Zn3Al5 (Cmmm)

Zn3Al5 was built from Ga3Al5 (Cmmm) by replacing Ga by Zn.

Method
We optimised the atoms and lattice with plane-wave r2SCAN in our DFT code, keeping the symmetry. For comparison we relaxed it with the hybrid HSE06 (our DFT code) and PBEsol (our DFT code).

Computing times, on virtual CPUs of a shared AMD EPYC server
Method | k-points | One run
r2SCAN (our DFT code) | 7×7×9 | 35 s on 1 CPU
PBEsol (our DFT code) | 7×7×9 | 31 s on 1 CPU
TM (VASP) | 7×7×9 | not given
SCAN (GPAW) | 7×7×9 | not given
HSE06 (our DFT code) | 6×6×7 | 31 s on 4 CPUs
HISS+SOC (our DFT code) | 6×6×7 | 94 s on 12 CPUs
One run is the wall time to compute the 8-atom cell from scratch, at fixed geometry with those k-points, plus any analysis of its bands, orbitals and charges, which differs between methods.

The resistivity is only the part that phonons cause in a perfect, ordered crystal, by the Boltzmann equation with harmonic phonons and no thermal expansion. In tests, half of 74 compounds measured 1.1 to 2 times r2SCAN's value, or 1.2 to 2.1 times PBEsol's, in part from their defects. A quarter measured more, carbides often several times as much, and a few about a third less than was computed. The mean over directions is the inverse of the mean conductivity, and is near a polycrystal's value. HSE06 tends to make a metal's bands too wide and its moments too large, so a GGA is often nearer to measurement.

Structure
The crystal is orthorhombic (Cmmm). Its primitive cell in extended XYZ format, in Å:
8
Lattice="3.9396 -3.9644 0 3.9396 3.9644 0 0 0 3.9787" pbc="T T T"
Al 3.94 0 0
Al 1.97 1.982 0
Al 1.97 -1.982 0
Al 1.936 0 1.989
Al 5.943 0 1.989
Zn 0 0 0
Zn 3.94 -1.969 1.989
Zn 3.94 1.969 1.989

Properties
Formation energy (eV/atom): r2SCAN gives 0.042, HSE06 gives 0.042, PBEsol gives 0.025
Volume per atom (Å³): r2SCAN gives 15.53, HSE06 gives 16.08, PBEsol gives 15.57
Resistivity from phonons at 300 K (mean over directions), in μΩ cm: r2SCAN gives 4.11, PBEsol gives 4.28
Bulk modulus (GPa): HSE06 gives 78, PBEsol gives 83

It has no band gap in r2SCAN, and the states at the Fermi level are mainly Al p and Al s. It has none in HSE06 or HISS+SOC either.

Stability
At 0 K, r2SCAN finds no imaginary vibration in a supercell of 96 atoms. In r2SCAN it is unstable against its elements.